Relaxed structures: HfMoS2Te2

Biaxial strain was applied to HfMoS2Te2 in the (0001) plane. Positive strain is tensile. The atoms and the rest of the lattice relaxed, so that the only stress is the imposed one.

HfMoS2Te2 (P3m1), relaxed in rev-vdW-DF2 (VASP):
{"group": "P3m1", "cell": {"a": 3.492, "c": 13.238}, "sites": [["Hf", "1c", "2/3", "1/3", 0.7184], ["Mo", "1a", 0, 0, 0.277], ["S", "1a", 0, 0, 0.6074], ["S", "1c", "2/3", "1/3", 0.3847], ["Te", "1a", 0, 0, 0.8762], ["Te", "1c", "2/3", "1/3", 0.1363]]}

HfMoS2Te2 (P3m1), -1.6% biaxial strain in the (0001) plane, relaxed in rev-vdW-DF2 (VASP):
{"group": "P3m1", "cell": {"a": 3.436, "c": 13.385}, "sites": [["Hf", "1c", "2/3", "1/3", 0.7182], ["Mo", "1a", 0, 0, 0.2769], ["S", "1a", 0, 0, 0.6064], ["S", "1c", "2/3", "1/3", 0.3849], ["Te", "1a", 0, 0, 0.8774], ["Te", "1c", "2/3", "1/3", 0.1363]]}

HfMoS2Te2 (P3m1), -0.8% biaxial strain in the (0001) plane, relaxed in rev-vdW-DF2 (VASP):
{"group": "P3m1", "cell": {"a": 3.464, "c": 13.315}, "sites": [["Hf", "1c", "2/3", "1/3", 0.7183], ["Mo", "1a", 0, 0, 0.277], ["S", "1a", 0, 0, 0.6069], ["S", "1c", "2/3", "1/3", 0.3849], ["Te", "1a", 0, 0, 0.8766], ["Te", "1c", "2/3", "1/3", 0.1364]]}

HfMoS2Te2 (P3m1), +0.8% biaxial strain in the (0001) plane, relaxed in rev-vdW-DF2 (VASP):
{"group": "P3m1", "cell": {"a": 3.52, "c": 13.153}, "sites": [["Hf", "1c", "2/3", "1/3", 0.7185], ["Mo", "1a", 0, 0, 0.2771], ["S", "1a", 0, 0, 0.6078], ["S", "1c", "2/3", "1/3", 0.3847], ["Te", "1a", 0, 0, 0.8759], ["Te", "1c", "2/3", "1/3", 0.1361]]}

HfMoS2Te2 (P3m1), +1.6% biaxial strain in the (0001) plane, relaxed in rev-vdW-DF2 (VASP):
{"group": "P3m1", "cell": {"a": 3.548, "c": 13.068}, "sites": [["Hf", "1c", "2/3", "1/3", 0.7185], ["Mo", "1a", 0, 0, 0.2773], ["S", "1a", 0, 0, 0.6081], ["S", "1c", "2/3", "1/3", 0.3847], ["Te", "1a", 0, 0, 0.8755], ["Te", "1c", "2/3", "1/3", 0.136]]}

HfMoS2Te2 (P3m1), +1.6% biaxial strain in the (0001) plane, other dimensions held, relaxed in rev-vdW-DF2 (VASP):
{"group": "P3m1", "cell": {"a": 3.548, "c": 13.24}, "sites": [["Hf", "1c", "2/3", "1/3", 0.7187], ["Mo", "1a", 0, 0, 0.277], ["S", "1a", 0, 0, 0.6096], ["S", "1c", "2/3", "1/3", 0.3833], ["Te", "1a", 0, 0, 0.8741], ["Te", "1c", "2/3", "1/3", 0.1374]]}
